Relaxed structures: AgCu11Al4

Biaxial strain was applied to AgCu11Al4 in the (001) plane. Positive strain is tensile. The atoms and the rest of the lattice relaxed, so that the only stress is the imposed one.

AgCu11Al4 (P-4m2), +0.5% biaxial strain in the (001) plane, relaxed in PBE (GPAW):
{"group": "P-4m2", "cell": {"a": 3.708, "c": 15.191}, "sites": [["Ag", "1d", 0, 0, 0.5], ["Al", "2g", 0, 0.5, 0.1222], ["Al", "2g", 0, 0.5, 0.6337], ["Cu", "1a", 0, 0, 0], ["Cu", "1b", 0.5, 0.5, 0], ["Cu", "1c", 0.5, 0.5, 0.5], ["Cu", "2e", 0, 0, 0.2444], ["Cu", "2f", 0.5, 0.5, 0.2447], ["Cu", "2g", 0, 0.5, 0.366], ["Cu", "2g", 0, 0.5, 0.8778]]}

AgCu11Al4 (P-4m2), +1% biaxial strain in the (001) plane, relaxed in PBE (GPAW):
{"group": "P-4m2", "cell": {"a": 3.726, "c": 15.065}, "sites": [["Ag", "1d", 0, 0, 0.5], ["Al", "2g", 0, 0.5, 0.122], ["Al", "2g", 0, 0.5, 0.634], ["Cu", "1a", 0, 0, 0], ["Cu", "1b", 0.5, 0.5, 0], ["Cu", "1c", 0.5, 0.5, 0.5], ["Cu", "2e", 0, 0, 0.2441], ["Cu", "2f", 0.5, 0.5, 0.2444], ["Cu", "2g", 0, 0.5, 0.3657], ["Cu", "2g", 0, 0.5, 0.878]]}

AgCu11Al4 (P-4m2), +1.5% biaxial strain in the (001) plane, relaxed in PBE (GPAW):
{"group": "P-4m2", "cell": {"a": 3.745, "c": 14.915}, "sites": [["Ag", "1d", 0, 0, 0.5], ["Al", "2g", 0, 0.5, 0.1219], ["Al", "2g", 0, 0.5, 0.6342], ["Cu", "1a", 0, 0, 0], ["Cu", "1b", 0.5, 0.5, 0], ["Cu", "1c", 0.5, 0.5, 0.5], ["Cu", "2e", 0, 0, 0.2438], ["Cu", "2f", 0.5, 0.5, 0.2441], ["Cu", "2g", 0, 0.5, 0.3654], ["Cu", "2g", 0, 0.5, 0.8782]]}

AgCu11Al4 (P-4m2), +1.5% biaxial strain in the (001) plane, other dimensions held, relaxed in PBE (GPAW):
{"group": "P-4m2", "cell": {"a": 3.745, "c": 15.284}, "sites": [["Ag", "1d", 0, 0, 0.5], ["Al", "2g", 0, 0.5, 0.1221], ["Al", "2g", 0, 0.5, 0.634], ["Cu", "1a", 0, 0, 0], ["Cu", "1b", 0.5, 0.5, 0], ["Cu", "1c", 0.5, 0.5, 0.5], ["Cu", "2e", 0, 0, 0.2442], ["Cu", "2f", 0.5, 0.5, 0.2445], ["Cu", "2g", 0, 0.5, 0.3657], ["Cu", "2g", 0, 0.5, 0.8779]]}
